Relaxed structures: SrCaSb

Hydrostatic pressure was applied to SrCaSb. The atoms and the lattice relaxed at each pressure.

SrCaSb (I4/mmm), relaxed in LDA+SOC (our DFT code):
{"group": "I4/mmm", "cell": {"a": 4.753, "c": 16.927}, "sites": [["Ca", "4c", 0, 0.5, 0], ["Sb", "4e", 0, 0, 0.3693], ["Sr", "4e", 0, 0, 0.1748]]}

SrCaSb (I4/mmm), relaxed in BEEF-vdW (VASP):
{"group": "I4/mmm", "cell": {"a": 4.935, "c": 17.469}, "sites": [["Ca", "4c", 0, 0.5, 0], ["Sb", "4e", 0, 0, 0.3686], ["Sr", "4e", 0, 0, 0.1735]]}

SrCaSb (I4/mmm), relaxed in vdW-DF-C09 (SIESTA):
{"group": "I4/mmm", "cell": {"a": 4.821, "c": 17.174}, "sites": [["Ca", "4c", 0, 0.5, 0], ["Sb", "4e", 0, 0, 0.3684], ["Sr", "4e", 0, 0, 0.174]]}

SrCaSb (I4/mmm), at 2 GPa, relaxed in r2SCAN (our DFT code):
{"group": "I4/mmm", "cell": {"a": 4.802, "c": 17.094}, "sites": [["Ca", "4c", 0, 0.5, 0], ["Sb", "4e", 0, 0, 0.3689], ["Sr", "4e", 0, 0, 0.1744]]}

SrCaSb (I4/mmm), at 2 GPa, relaxed in PBEsol (VASP):
{"group": "I4/mmm", "cell": {"a": 4.741, "c": 16.927}, "sites": [["Ca", "4c", 0, 0.5, 0], ["Sb", "4e", 0, 0, 0.3688], ["Sr", "4e", 0, 0, 0.175]]}

SrCaSb (I4/mmm), at 2 GPa, relaxed in LDA+SOC (our DFT code):
{"group": "I4/mmm", "cell": {"a": 4.668, "c": 16.716}, "sites": [["Ca", "4c", 0, 0.5, 0], ["Sb", "4e", 0, 0, 0.3689], ["Sr", "4e", 0, 0, 0.175]]}

SrCaSb (I4/mmm), at 2 GPa, relaxed in BEEF-vdW (VASP):
{"group": "I4/mmm", "cell": {"a": 4.832, "c": 17.192}, "sites": [["Ca", "4c", 0, 0.5, 0], ["Sb", "4e", 0, 0, 0.3682], ["Sr", "4e", 0, 0, 0.1737]]}

SrCaSb (I4/mmm), at 2 GPa, relaxed in r2SCAN+rVV10 (our DFT code):
{"group": "I4/mmm", "cell": {"a": 4.779, "c": 17.035}, "sites": [["Ca", "4c", 0, 0.5, 0], ["Sb", "4e", 0, 0, 0.3688], ["Sr", "4e", 0, 0, 0.1745]]}

SrCaSb (I4/mmm), at 2 GPa, relaxed in vdW-DF-C09 (SIESTA):
{"group": "I4/mmm", "cell": {"a": 4.736, "c": 16.932}, "sites": [["Ca", "4c", 0, 0.5, 0], ["Sb", "4e", 0, 0, 0.3679], ["Sr", "4e", 0, 0, 0.1741]]}

SrCaSb (I4/mmm), at 4 GPa, relaxed in r2SCAN (our DFT code):
{"group": "I4/mmm", "cell": {"a": 4.728, "c": 16.891}, "sites": [["Ca", "4c", 0, 0.5, 0], ["Sb", "4e", 0, 0, 0.3685], ["Sr", "4e", 0, 0, 0.1745]]}

SrCaSb (I4/mmm), at 4 GPa, relaxed in PBEsol (VASP):
{"group": "I4/mmm", "cell": {"a": 4.665, "c": 16.732}, "sites": [["Ca", "4c", 0, 0.5, 0], ["Sb", "4e", 0, 0, 0.3684], ["Sr", "4e", 0, 0, 0.1751]]}

SrCaSb (I4/mmm), at 4 GPa, relaxed in LDA+SOC (our DFT code):
{"group": "I4/mmm", "cell": {"a": 4.598, "c": 16.537}, "sites": [["Ca", "4c", 0, 0.5, 0], ["Sb", "4e", 0, 0, 0.3687], ["Sr", "4e", 0, 0, 0.1752]]}

SrCaSb (I4/mmm), at 4 GPa, relaxed in BEEF-vdW (VASP):
{"group": "I4/mmm", "cell": {"a": 4.75, "c": 16.964}, "sites": [["Ca", "4c", 0, 0.5, 0], ["Sb", "4e", 0, 0, 0.3679], ["Sr", "4e", 0, 0, 0.1739]]}

SrCaSb (I4/mmm), at 4 GPa, relaxed in r2SCAN+rVV10 (our DFT code):
{"group": "I4/mmm", "cell": {"a": 4.708, "c": 16.838}, "sites": [["Ca", "4c", 0, 0.5, 0], ["Sb", "4e", 0, 0, 0.3685], ["Sr", "4e", 0, 0, 0.1747]]}

SrCaSb (I4/mmm), at 4 GPa, relaxed in vdW-DF-C09 (SIESTA):
{"group": "I4/mmm", "cell": {"a": 4.663, "c": 16.732}, "sites": [["Ca", "4c", 0, 0.5, 0], ["Sb", "4e", 0, 0, 0.3676], ["Sr", "4e", 0, 0, 0.1742]]}

SrCaSb (I4/mmm), at 6 GPa, relaxed in r2SCAN (our DFT code):
{"group": "I4/mmm", "cell": {"a": 4.665, "c": 16.712}, "sites": [["Ca", "4c", 0, 0.5, 0], ["Sb", "4e", 0, 0, 0.3683], ["Sr", "4e", 0, 0, 0.1747]]}

SrCaSb (I4/mmm), at 6 GPa, relaxed in PBEsol (VASP):
{"group": "I4/mmm", "cell": {"a": 4.601, "c": 16.562}, "sites": [["Ca", "4c", 0, 0.5, 0], ["Sb", "4e", 0, 0, 0.3682], ["Sr", "4e", 0, 0, 0.1753]]}

SrCaSb (I4/mmm), at 6 GPa, relaxed in LDA+SOC (our DFT code):
{"group": "I4/mmm", "cell": {"a": 4.54, "c": 16.382}, "sites": [["Ca", "4c", 0, 0.5, 0], ["Sb", "4e", 0, 0, 0.3684], ["Sr", "4e", 0, 0, 0.1754]]}

SrCaSb (I4/mmm), at 6 GPa, relaxed in BEEF-vdW (VASP):
{"group": "I4/mmm", "cell": {"a": 4.679, "c": 16.763}, "sites": [["Ca", "4c", 0, 0.5, 0], ["Sb", "4e", 0, 0, 0.3677], ["Sr", "4e", 0, 0, 0.1741]]}

SrCaSb (I4/mmm), at 6 GPa, relaxed in r2SCAN+rVV10 (our DFT code):
{"group": "I4/mmm", "cell": {"a": 4.644, "c": 16.659}, "sites": [["Ca", "4c", 0, 0.5, 0], ["Sb", "4e", 0, 0, 0.3682], ["Sr", "4e", 0, 0, 0.1748]]}

SrCaSb (I4/mmm), at 6 GPa, relaxed in vdW-DF-C09 (SIESTA):
{"group": "I4/mmm", "cell": {"a": 4.602, "c": 16.565}, "sites": [["Ca", "4c", 0, 0.5, 0], ["Sb", "4e", 0, 0, 0.3673], ["Sr", "4e", 0, 0, 0.1743]]}

SrCaSb (I4/mmm), at 8 GPa, relaxed in r2SCAN (our DFT code):
{"group": "I4/mmm", "cell": {"a": 4.609, "c": 16.556}, "sites": [["Ca", "4c", 0, 0.5, 0], ["Sb", "4e", 0, 0, 0.3681], ["Sr", "4e", 0, 0, 0.1748]]}

SrCaSb (I4/mmm), at 8 GPa, relaxed in PBEsol (VASP):
{"group": "I4/mmm", "cell": {"a": 4.545, "c": 16.423}, "sites": [["Ca", "4c", 0, 0.5, 0], ["Sb", "4e", 0, 0, 0.368], ["Sr", "4e", 0, 0, 0.1755]]}

SrCaSb (I4/mmm), at 8 GPa, relaxed in LDA+SOC (our DFT code):
{"group": "I4/mmm", "cell": {"a": 4.49, "c": 16.243}, "sites": [["Ca", "4c", 0, 0.5, 0], ["Sb", "4e", 0, 0, 0.3682], ["Sr", "4e", 0, 0, 0.1755]]}

SrCaSb (I4/mmm), at 8 GPa, relaxed in BEEF-vdW (VASP):
{"group": "I4/mmm", "cell": {"a": 4.617, "c": 16.6}, "sites": [["Ca", "4c", 0, 0.5, 0], ["Sb", "4e", 0, 0, 0.3674], ["Sr", "4e", 0, 0, 0.1742]]}

SrCaSb (I4/mmm), at 8 GPa, relaxed in r2SCAN+rVV10 (our DFT code):
{"group": "I4/mmm", "cell": {"a": 4.591, "c": 16.508}, "sites": [["Ca", "4c", 0, 0.5, 0], ["Sb", "4e", 0, 0, 0.368], ["Sr", "4e", 0, 0, 0.1749]]}

SrCaSb (I4/mmm), at 8 GPa, relaxed in vdW-DF-C09 (SIESTA):
{"group": "I4/mmm", "cell": {"a": 4.549, "c": 16.422}, "sites": [["Ca", "4c", 0, 0.5, 0], ["Sb", "4e", 0, 0, 0.3671], ["Sr", "4e", 0, 0, 0.1744]]}
